Pb2Ti2P3Cl3 (P-6m2)

The starting structure is that of BaTiS3 (P6_3/mmc), with Ba replaced by Pb and S replaced by equal parts of P and Cl in one ordered arrangement.

How was it computed?
Structure relaxed by PBE in a DFT program. Relaxed separately: the machine-learned potential MACE-MPA-0 and r2SCAN.

Computing times, on virtual CPUs of a shared Intel Xeon (Granite Rapids) server
Method | k-points | One run
PBE | 5×5×5 | 41 s on 1 CPU
r2SCAN | 5×5×5 | 24 s on 1 CPU
MACE-MPA-0 | n/a | under 1 s on 1 CPU
One run is the wall time to compute the 10-atom cell from scratch, at fixed geometry with those k-points, plus any analysis of its bands, orbitals and charges, which differs between methods.

A machine-learned potential finds that this structure, once disturbed, distorts and gains at least 142 meV per atom. The density of states is a broadened average over interpolated bands, and can be 20% or more from the value at the Fermi level itself. The formation energy's elemental references include orthorhombic P. The k-mesh alone can make changes of about 3% in the density of states, so its trend here is hardly resolved.

Where are the atoms?
The crystal is hexagonal (P-6m2). Its primitive cell in POSCAR format:
Pb2Ti2P3Cl3
1.0
6.3633 0 0
-3.1816 5.5107 0
0 0 6.0747
P Cl Ti Pb
3 3 2 2
Direct
0.8084 0.1916 0.5
0.8084 0.6169 0.5
0.3831 0.1916 0.5
0.6618 0.8309 0
0.1691 0.3382 0
0.1691 0.8309 0
0 0 0.7156
0 0 0.2844
0.3333 0.6667 0.5
0.6667 0.3333 0

What does the calculation predict?
Property | PBE | MACE-MPA-0 | r2SCAN
Formation energy (eV/atom) | −0.614 | −0.629 | −0.736
Volume per atom (Å³) | 21.30 | 21.59 | 21.10
Density of states at E_F (states/eV per atom) | 0.39 | n/a | 0.33
Highest phonon at Γ (cm⁻¹) | 363 | 324 | n/a

It has no band gap in PBE.

What is known of its stability?
At 0 K, PBE finds it unstable, with imaginary vibration at the zone centre (down to 76i cm⁻¹).